Relaxed structures: Ba2BiTaO6

A uniaxial stress strained Ba2BiTaO6 along [001]. Positive strain is tensile. Indices refer to the conventional cell of the ordered crystal (Pmm2). The atoms and the rest of the lattice relaxed, so that the only stress is the imposed one.

Ba2BiTaO6 (Pmm2), +1% uniaxial strain along [001], relaxed in PBE:
{"group": "Pm", "cell": {"a": 4.068, "b": 8.014, "c": 5.628, "beta": 90.02}, "sites": [["Ba", "2c", 0.9999, 0.246, 0.1407], ["Bi", "1a", 0.5002, 0, 0.599], ["O", "1a", 0.0002, 0, 0.4303], ["O", "1a", 0.5, 0, 0.9911], ["O", "1b", 0.0002, 0.5, 0.595], ["O", "1b", 0.5003, 0.5, 0.9517], ["O", "2c", 0.5003, 0.2901, 0.4568], ["Ta", "1b", 0.4988, 0.5, 0.6185]]}

Ba2BiTaO6 (Pmm2), +2% uniaxial strain along [001], relaxed in PBE:
{"group": "Pm", "cell": {"a": 4.057, "b": 7.981, "c": 5.683, "beta": 90.08}, "sites": [["Ba", "2c", 0.0001, 0.2461, 0.8595], ["Bi", "1a", 0.4998, 0, 0.401], ["O", "1a", 0.5017, 0, 0.0116], ["O", "1a", 0.9994, 0, 0.5713], ["O", "1b", 0.499, 0.5, 0.0492], ["O", "1b", 0.9995, 0.5, 0.4006], ["O", "2c", 0.4994, 0.2906, 0.5436], ["Ta", "1b", 0.5016, 0.5, 0.38]]}

Ba2BiTaO6 (Pmm2), +3% uniaxial strain along [001], relaxed in PBE:
{"group": "Pm", "cell": {"a": 4.046, "b": 7.948, "c": 5.739, "beta": 90.04}, "sites": [["Ba", "2c", 0.9998, 0.2463, 0.8599], ["Bi", "1a", 0.5, 0, 0.4012], ["O", "1a", 0.5019, 0, 0.0142], ["O", "1a", 0.9996, 0, 0.5729], ["O", "1b", 0.4993, 0.5, 0.0499], ["O", "1b", 0.9996, 0.5, 0.3958], ["O", "2c", 0.4997, 0.2911, 0.5438], ["Ta", "1b", 0.5005, 0.5, 0.3783]]}

Ba2BiTaO6 (Pmm2), +3% uniaxial strain along [001], other dimensions held, relaxed in PBE:
{"group": "Pm", "cell": {"a": 4.079, "b": 8.045, "c": 5.739, "beta": 90.01}, "sites": [["Ba", "2c", 0.9998, 0.2453, 0.1481], ["Bi", "1a", 0.4998, 0, 0.6022], ["O", "1a", 0.5007, 0, 0.9867], ["O", "1a", 0.9996, 0, 0.4325], ["O", "1b", 0.4998, 0.5, 0.9431], ["O", "1b", 0.9995, 0.5, 0.5894], ["O", "2c", 0.4992, 0.2904, 0.4569], ["Ta", "1b", 0.5025, 0.5, 0.6165]]}
